Relaxed structures: NiAu2In

One point defect at a time was put into NiAu2In: Ni vacancy; In-on-Ni antisite; Ni-on-In antisite. The perfect cell has 32 atoms. Its lattice was held, and the atoms relaxed.

NiAu2In (P4/mmm), relaxed in PBEsol:
{"group": "P4/mmm", "cell": {"a": 4.013, "c": 3.996}, "sites": [["Au", "2e", 0, 0.5, 0.5], ["In", "1c", 0.5, 0.5, 0], ["Ni", "1a", 0, 0, 0]]}

NiAu2In (P4/mmm), relaxed in r2SCAN+rVV10:
{"group": "P4/mmm", "cell": {"a": 4.031, "c": 3.984}, "sites": [["Au", "2e", 0, 0.5, 0.5], ["In", "1c", 0.5, 0.5, 0], ["Ni", "1a", 0, 0, 0]]}

A neutral Ni vacancy in NiAu2In (P4/mmm), 32-atom cell, relaxed in r2SCAN:
{"group": "I4/mmm", "cell": {"a": 8.103, "c": 16.008}, "sites": [["Au", "16n", 0, 0.2488, 0.3771], ["Au", "16n", 0, 0.2519, 0.1274], ["In", "8f", 0.25, 0.25, 0.25], ["In", "8h", 0.2431, 0.2431, 0], ["Ni", "2b", 0, 0, 0.5], ["Ni", "4c", 0, 0.5, 0], ["Ni", "4d", 0, 0.5, 0.25], ["Ni", "4e", 0, 0, 0.2514]]}

A neutral Ni vacancy in NiAu2In (P4/mmm), 32-atom cell, relaxed in PBEsol:
{"group": "I4/mmm", "cell": {"a": 8.025, "c": 15.985}, "sites": [["Au", "16n", 0, 0.2489, 0.377], ["Au", "16n", 0, 0.2518, 0.1273], ["In", "8f", 0.25, 0.25, 0.25], ["In", "8h", 0.2432, 0.2432, 0], ["Ni", "2b", 0, 0, 0.5], ["Ni", "4c", 0, 0.5, 0], ["Ni", "4d", 0, 0.5, 0.25], ["Ni", "4e", 0, 0, 0.2513]]}

A neutral Ni vacancy in NiAu2In (P4/mmm), 32-atom cell, relaxed in r2SCAN+rVV10:
{"group": "I4/mmm", "cell": {"a": 8.062, "c": 15.936}, "sites": [["Au", "16n", 0, 0.2489, 0.377], ["Au", "16n", 0, 0.2517, 0.1272], ["In", "8f", 0.25, 0.25, 0.25], ["In", "8h", 0.243, 0.243, 0], ["Ni", "2b", 0, 0, 0.5], ["Ni", "4c", 0, 0.5, 0], ["Ni", "4d", 0, 0.5, 0.25], ["Ni", "4e", 0, 0, 0.2514]]}

A neutral In-on-Ni antisite in NiAu2In (P4/mmm), 32-atom cell, relaxed in r2SCAN:
{"group": "I4/mmm", "cell": {"a": 8.103, "c": 16.008}, "sites": [["Au", "16n", 0, 0.2481, 0.3706], ["Au", "16n", 0, 0.2571, 0.1242], ["In", "2a", 0, 0, 0], ["In", "8f", 0.25, 0.25, 0.25], ["In", "8h", 0.2343, 0.2343, 0.5], ["Ni", "2b", 0, 0, 0.5], ["Ni", "4c", 0, 0.5, 0], ["Ni", "4d", 0, 0.5, 0.25], ["Ni", "4e", 0, 0, 0.2447]]}

A neutral In-on-Ni antisite in NiAu2In (P4/mmm), 32-atom cell, relaxed in PBEsol:
{"group": "I4/mmm", "cell": {"a": 8.025, "c": 15.985}, "sites": [["Au", "16n", 0, 0.2481, 0.371], ["Au", "16n", 0, 0.2568, 0.1245], ["In", "2a", 0, 0, 0], ["In", "8f", 0.25, 0.25, 0.25], ["In", "8h", 0.235, 0.235, 0.5], ["Ni", "2b", 0, 0, 0.5], ["Ni", "4c", 0, 0.5, 0], ["Ni", "4d", 0, 0.5, 0.25], ["Ni", "4e", 0, 0, 0.245]]}

A neutral In-on-Ni antisite in NiAu2In (P4/mmm), 32-atom cell, relaxed in r2SCAN+rVV10:
{"group": "I4/mmm", "cell": {"a": 8.062, "c": 15.936}, "sites": [["Au", "16n", 0, 0.2481, 0.3708], ["Au", "16n", 0, 0.2569, 0.1243], ["In", "2a", 0, 0, 0], ["In", "8f", 0.25, 0.25, 0.25], ["In", "8h", 0.2347, 0.2347, 0.5], ["Ni", "2b", 0, 0, 0.5], ["Ni", "4c", 0, 0.5, 0], ["Ni", "4d", 0, 0.5, 0.25], ["Ni", "4e", 0, 0, 0.2448]]}

A neutral Ni-on-In antisite in NiAu2In (P4/mmm), 32-atom cell, relaxed in r2SCAN:
{"group": "I4/mmm", "cell": {"a": 8.103, "c": 16.008}, "sites": [["Au", "16n", 0, 0.2441, 0.3822], ["Au", "16n", 0, 0.2514, 0.1271], ["In", "2a", 0, 0, 0], ["In", "4c", 0, 0.5, 0], ["In", "4d", 0, 0.5, 0.25], ["In", "4e", 0, 0, 0.2531], ["Ni", "2b", 0, 0, 0.5], ["Ni", "8f", 0.25, 0.25, 0.25], ["Ni", "8h", 0.2486, 0.2486, 0]]}

A neutral Ni-on-In antisite in NiAu2In (P4/mmm), 32-atom cell, relaxed in PBEsol:
{"group": "I4/mmm", "cell": {"a": 8.025, "c": 15.985}, "sites": [["Au", "16n", 0, 0.2444, 0.3816], ["Au", "16n", 0, 0.2513, 0.1267], ["In", "2a", 0, 0, 0], ["In", "4c", 0, 0.5, 0], ["In", "4d", 0, 0.5, 0.25], ["In", "4e", 0, 0, 0.2527], ["Ni", "2b", 0, 0, 0.5], ["Ni", "8f", 0.25, 0.25, 0.25], ["Ni", "8h", 0.25, 0.25, 0.5]]}

A neutral Ni-on-In antisite in NiAu2In (P4/mmm), 32-atom cell, relaxed in r2SCAN+rVV10:
{"group": "I4/mmm", "cell": {"a": 8.062, "c": 15.936}, "sites": [["Au", "16n", 0, 0.2443, 0.3819], ["Au", "16n", 0, 0.2513, 0.1269], ["In", "2a", 0, 0, 0], ["In", "4c", 0, 0.5, 0], ["In", "4d", 0, 0.5, 0.25], ["In", "4e", 0, 0, 0.2529], ["Ni", "2b", 0, 0, 0.5], ["Ni", "8f", 0.25, 0.25, 0.25], ["Ni", "8h", 0.2491, 0.2491, 0]]}
